Relaxed structures: NaCuSe

In NaCuSe, every Se atom was replaced by S or Te. Each began in the structure of NaCuSe, and the atoms and the lattice relaxed within its symmetry.

NaCuS (P4/nmm), relaxed in LDA (GPAW):
{"group": "P4/nmm", "origin": 2, "cell": {"a": 3.806, "c": 6.477}, "sites": [["Cu", "2b", 0.25, 0.75, 0.5], ["Na", "2c", 0.25, 0.25, 0.8462], ["S", "2c", 0.25, 0.25, 0.2807]]}

NaCuS (P4/nmm), relaxed in r2SCAN (GPAW):
{"group": "P4/nmm", "origin": 2, "cell": {"a": 3.89, "c": 6.619}, "sites": [["Cu", "2b", 0.25, 0.75, 0.5], ["Na", "2c", 0.25, 0.25, 0.845], ["S", "2c", 0.25, 0.25, 0.2791]]}

NaCuTe (P4/nmm), relaxed in PBEsol (VASP):
{"group": "P4/nmm", "origin": 2, "cell": {"a": 4.324, "c": 7.07}, "sites": [["Cu", "2b", 0.25, 0.75, 0.5], ["Na", "2c", 0.25, 0.25, 0.8268], ["Te", "2c", 0.25, 0.25, 0.2793]]}

NaCuTe (P4/nmm), relaxed in LDA (GPAW):
{"group": "P4/nmm", "origin": 2, "cell": {"a": 4.26, "c": 6.929}, "sites": [["Cu", "2b", 0.25, 0.75, 0.5], ["Na", "2c", 0.25, 0.25, 0.8264], ["Te", "2c", 0.25, 0.25, 0.2775]]}

NaCuS (P4/nmm), held on the lattice of NaCuSe, relaxed in PBEsol (VASP):
{"group": "P4/nmm", "origin": 2, "cell": {"a": 4.027, "c": 6.813}, "sites": [["Cu", "2b", 0.25, 0.75, 0.5], ["Na", "2c", 0.25, 0.25, 0.8327], ["S", "2c", 0.25, 0.25, 0.2974]]}

NaCuS (P4/nmm), held on the lattice of NaCuSe, relaxed in LDA (GPAW):
{"group": "P4/nmm", "origin": 2, "cell": {"a": 3.97, "c": 6.693}, "sites": [["Cu", "2b", 0.25, 0.75, 0.5], ["Na", "2c", 0.25, 0.25, 0.835], ["S", "2c", 0.25, 0.25, 0.2947]]}
